Relaxed structures: In3Ga3Al2N8

In In3Ga3Al2N8, one Al atom in 4 (site 1 of 2) was replaced by Ge, Hg or Pb. All runs used one cell of 32 atoms, in which the atoms and the lattice relaxed.

Ge substituting for Al (site 1 of 2) in In3Ga3Al2N8 (Cm), 1 in 4, relaxed in PBE:
32
Lattice="-0.0001 6.6574 0 1.4984 -3.3287 -5.5879 -9.8242 1.6644 -5.6304" pbc="T T T"
In -8.544 0 -10.261
In -8.535 3.329 -10.272
N -6.411 0.001 -9.715
N -6.402 3.329 -9.713
Ga -6.122 1.666 -8.6
Ga -6.124 4.992 -8.604
N -4.259 -1.664 -8.001
N -4.258 1.664 -7.994
N -7.223 1.665 -6.921
N -7.22 4.994 -6.92
Ga -4.004 1.664 -6.073
Ga -4.034 4.993 -6.081
Ga -6.841 3.327 -5.856
Ga -6.837 6.66 -5.854
N -2.049 -1.665 -5.533
N -2.037 1.664 -5.539
N -4.883 0.002 -5.429
N -4.887 3.326 -5.43
Al -1.676 0.02 -4.466
Al -1.676 3.308 -4.466
N 0.132 0.002 -3.977
N 0.133 3.326 -3.977
In -4.784 3.331 -3.287
In -4.784 6.655 -3.286
N -2.657 -0.006 -2.711
N -2.657 3.334 -2.711
In 0.489 -0.014 -1.88
In 0.491 3.342 -1.879
Ge -2.423 1.664 -1.637
Al -2.41 4.993 -1.606
N -0.617 1.665 -1.144
N -0.608 4.992 -1.135

Hg substituting for Al (site 1 of 2) in In3Ga3Al2N8 (Cm), 1 in 4, spin-polarized, relaxed in PBE:
32
Lattice="-0.001 6.7073 -0.0016 1.5437 -3.3526 -5.6318 -9.8329 1.6797 -5.5997" pbc="T T T"
In -8.495 0.002 -10.276
In -8.543 3.358 -10.287
N -6.359 0.001 -9.724
N -6.391 3.359 -9.736
Ga -6.084 1.682 -8.612
Ga -6.07 5.032 -8.613
N -4.209 -1.675 -8.002
N -4.236 1.683 -8.012
In -9.29 5.091 -7.531
N -7.197 1.661 -6.937
N -7.174 5.05 -6.929
Ga -3.995 1.681 -6.076
Ga -4.058 5.031 -6.046
Ga -6.859 3.346 -5.864
Ga -6.83 6.72 -5.846
N -2.019 1.679 -5.555
N -4.906 0.021 -5.412
N -4.926 3.338 -5.427
N -2.217 5.03 -5.351
Al -1.688 -0.014 -4.479
Al -1.688 3.368 -4.478
N 0.165 -0.013 -4.036
N 0.165 3.368 -4.031
In -4.782 3.365 -3.265
In -4.767 6.701 -3.253
N -2.681 3.573 -2.838
N -2.67 6.49 -2.833
In 0.525 -0.058 -1.935
Al -2.413 5.028 -1.617
Hg -2.446 1.684 -1.53
N -0.268 1.68 -1.132
N -0.589 5.026 -1.14

Pb substituting for Al (site 1 of 2) in In3Ga3Al2N8 (Cm), 1 in 4, relaxed in PBE:
32
Lattice="-0.0007 6.7353 -0.001 1.5287 -3.3669 -5.6552 -9.8516 1.6858 -5.6536" pbc="T T T"
In -8.506 0 -10.298
N -6.372 -0.002 -9.772
N -6.418 3.372 -9.797
Ga -6.114 1.69 -8.665
Ga -6.087 5.048 -8.665
N -4.212 -1.686 -8.057
N -4.263 1.691 -8.061
In -9.319 1.63 -7.578
In -9.299 5.108 -7.574
N -7.218 1.669 -6.98
N -7.191 5.068 -6.974
Ga -4.01 1.688 -6.126
Ga -4.079 5.05 -6.099
Ga -6.877 3.359 -5.908
Ga -6.849 6.746 -5.894
N -2.03 1.686 -5.593
N -4.917 0.018 -5.471
N -4.936 3.354 -5.482
N -2.202 5.052 -5.377
In 1.272 1.686 -4.712
Al -1.699 -0.015 -4.496
Al -1.701 3.386 -4.495
N 0.15 -0.007 -4.037
N 0.148 3.375 -4.031
In -4.83 3.392 -3.324
In -4.811 6.714 -3.316
N -2.708 3.569 -2.862
N -2.694 6.54 -2.856
Al -2.426 5.051 -1.662
Pb -2.433 1.69 -1.619
N -0.606 5.046 -1.153
N -0.28 1.687 -1.086
